Tetragonal TiRuCuAg from first principles

This crystal was built from TiRuCuAl (P4mm; itself made from RuAl by substitution) by replacing Al by Ag.

Method
PBEsol: plane-wave DFT (VASP), gave the structure
MACE-MPA-0: machine-learned potential, relaxed for itself

Computing times, on virtual CPUs of a shared server
Method | k-points | One run
PBEsol (VASP) | 13×13×7 | 73 s on 1 CPU
r2SCAN+rVV10 (VASP) | 13×13×7 | 11 min on 1 CPU
MACE-MPA-0 | n/a | under 1 s on 1 CPU
One run is the wall time to compute the 4-atom cell from scratch, at fixed geometry with those k-points, plus any analysis of its bands, orbitals and charges, which differs between methods.

The plasma energy is the unscreened one, from the bands' slopes on the Fermi surface, which was sampled on a fine grid of its own, and not on the k-mesh. It is not the plasmon's energy, which is shifted by transitions between bands. Among metals that have been measured, Drude fits to optical data mostly come within 10% of such values for simple and noble metals. They are up to about 40% lower for transition metals and their compounds, and lower still for strongly correlated ones. The mean over directions is a root mean square. The product ρλ of resistivity and mean free path follows from the Fermi surface alone, which was sampled on a fine grid of its own, and not on the k-mesh. It assumes one mean free path λ for all electrons, and gives neither ρ nor λ by itself. The smaller it is, the less resistivity a thin film's or wire's surfaces add. As a guide to real films it is rough: among metals that have been measured, fits to resistivity against thickness match it for some, and are larger for most, at times tenfold. The mean over directions is a harmonic one.

Structure
The crystal is tetragonal (P4mm). Its primitive cell in extended XYZ format, in Å:
4
Lattice="3.1411 0 0 0 3.1411 0 0 0 5.8082" pbc="T T T"
Ag 0 0 5.692
Ti 0 0 2.847
Cu 1.571 1.571 4.346
Ru 1.571 1.571 1.636

Stability
At 0 K, PBEsol finds no imaginary vibration at the zone centre.

Properties
Property | PBEsol | MACE-MPA-0
Formation energy (eV/atom) | −0.100 | −0.090
Volume per atom (Å³) | 14.33 | 15.26
Drude plasma energy (mean over directions), in eV | 3.28 | n/a
Resistivity times mean free path, ρλ (mean over directions), in 10⁻¹⁶ Ω m² | 21.8 | n/a

It has no band gap in PBEsol, and the states at the Fermi level are mainly Ru d and Ti d.